Crystal record: Na2PbI4 (Cmmm)

The starting structure is a calculated one from the Alexandria database (agm005852482).

Method
Structure relaxed by HSE06 in our DFT code. Relaxed separately: r2SCAN (our DFT code), r2SCAN+rVV10+SOC (our DFT code) and the machine-learned potential PET-OMat-S.

Computing times, on virtual CPUs of a shared AMD EPYC server
Method | k-points | One run
HSE06 (our DFT code) | 4×4×6 | 52 s on 4 CPUs
HSE06 (VASP) | 2×2×3 | not given
r2SCAN (our DFT code) | 4×4×6 | 44 s on 1 CPU
r2SCAN+rVV10+SOC (our DFT code) | 4×4×6 | 48 s on 4 CPUs
HSE12s (our DFT code) | 2×2×3 | 39 s on 1 CPU
G0W0@r2SCAN (VASP) | 2×2×4 | not given
PET-OMat-S | n/a | under 1 s on 1 CPU
One run is the wall time to compute the 7-atom cell from scratch, at fixed geometry with those k-points, plus any analysis of its bands, orbitals and charges, which differs between methods. Semilocal runs correct the energies, forces and stresses of HSE06 (VASP) and HSE12s (our DFT code) for a coarse k-mesh, and a single run's time leaves them out.

The formation energy's elemental references include the I2 molecule.

Structure
The crystal is orthorhombic (Cmmm). Its primitive cell in fractional coordinates:
a, b, c = 8.023, 8.023, 4.622 Å; α, β, γ = 90°, 90°, 109.89°
Na 0 0.5 0
Na 0.5 0 0
I 0.2532 0.2532 0
I 0.7468 0.7468 0
I 0.7464 0.2536 0.5
I 0.2536 0.7464 0.5
Pb 0.5 0.5 0.5

Na has 6 I at 3.26 to 3.28 Å; Pb has 6 I at 3.24 Å.

Stability
At 0 K, PBEsol in our DFT code finds no imaginary vibration at the zone centre.

Properties
Property | Method and value
Formation energy (eV/atom) | HSE06 gives −1.196, r2SCAN gives −1.314, r2SCAN+rVV10+SOC gives −1.342, PET-OMat-S gives −1.135
Bulk modulus (GPa) | PET-OMat-S gives 9
Shear modulus (GPa) | PET-OMat-S gives 6